Crystal record: Cd3Sn2S2Te3 (R3m)

Cd3Sn2S2Te3 was modelled from Pb3Sn2S2Te3 (R3m; itself made from PbTe by substitution) by replacing Pb by Mg, then replacing Mg by Cd.

r2SCAN: meta-GGA DFT (VASP), gave the structure
PBEsol: plane-wave DFT (VASP), relaxed for itself
PET-OMat-S: machine-learned potential, relaxed for itself

Computing times, on virtual CPUs of a shared Intel Xeon server
Method | k-points | One run
r2SCAN (VASP) | 9×9×9 | 3.8 min on 8 CPUs
PBEsol (VASP) | 9×9×9 | 3.2 min on 4 CPUs
MVS (VASP) | 9×9×9 | 4.6 min on 6 CPUs
PET-OMat-S | n/a | under 1 s on 1 CPU
One run is the wall time to compute the 10-atom cell from scratch, at fixed geometry with those k-points, plus any analysis of its bands, orbitals and charges, which differs between methods.

A machine-learned potential finds that this structure, once disturbed, distorts and gains at least 25 meV per atom. The formation energy's elemental references include the S8 molecule. The density of states is a broadened average over interpolated bands, and can be 20% or more from the value at the Fermi level itself.

The crystal is trigonal (R3m). Its primitive cell in extended XYZ format, in Å:
10
Lattice="2.1108 3.656 0 -2.1108 3.656 0 0 -2.4373 17.1742" pbc="T T T"
S 0 2.437 3.486
S 0 2.437 13.824
Sn 0 4.875 1.809
Sn 0 2.437 8.613
Te 0 4.875 17.064
Te 0 4.875 6.693
Te 0 0 10.573
Cd 0 0 4.843
Cd 0 4.875 12.324
Cd 0 0 15.229

Method | Formation energy (eV/atom) | Volume per atom (Å³) | Density of states at E_F (states/eV per atom)
r2SCAN | −0.398 | 26.51 | 0.13
PBEsol | −0.329 | 25.46 | 0.18
PET-OMat-S | −0.330 | 27.07 | n/a

It has no band gap in r2SCAN.

At 0 K, PET-OMat-S finds it unstable, with imaginary vibration at the zone centre (down to 51i cm⁻¹).